Crystal record: VTaSi2 (Cmmm)

This crystal was derived from HfTiSi2 (Pmm2; itself made from TiSi by substitution) by replacing Ti by Ta, then replacing Hf by V.

Structure relaxed by PBE in the program VASP. Relaxed separately: the machine-learned potential PET-MAD-S 1.6.

Computing times, on virtual CPUs of a shared server
Method | k-points | One run
PBE (VASP) | 14×14×5 | 2.8 min on 1 CPU
PET-MAD-S 1.6 | n/a | under 1 s on 1 CPU
One run is the wall time to compute the 4-atom cell from scratch, at fixed geometry with those k-points, plus any analysis of its bands, orbitals and charges, which differs between methods.

A machine-learned potential finds that this structure, once disturbed, distorts and gains at least 56 meV per atom. The density of states is a broadened average over interpolated bands, and can be 20% or more from the value at the Fermi level itself. In a related crystal, the density of states at E_F still moved on a denser k-mesh. The Fermi velocity is from interpolated bands, which at times puts it 10 to 20% too low.

data_VTaSi2
_symmetry_space_group_name_H-M 'Cmmm'
_symmetry_Int_Tables_number 65
_cell_length_a 3.424
_cell_length_b 4.522
_cell_length_c 7.508
_cell_angle_alpha 90
_cell_angle_beta 90
_cell_angle_gamma 90
loop_
_atom_site_label
_atom_site_fract_x
_atom_site_fract_y
_atom_site_fract_z
Si1 0 0.5 0.2644
Ta1 0 0 0
V1 0 0 0.5

Formation energy (eV/atom): PBE gives −0.244, PET-MAD-S 1.6 gives −0.211
Volume per atom (Å³): PBE gives 14.53, PET-MAD-S 1.6 gives 14.34
Density of states at E_F (states/eV per atom): PBE gives 0.59
Mean Fermi velocity (10⁵ m/s): PBE gives 5.1

It has no band gap in PBE, and the states at the Fermi level are mainly V d and Ta d.

At 0 K, PET-MAD-S 1.6 finds it unstable, with imaginary vibration at the zone centre (down to 75i cm⁻¹).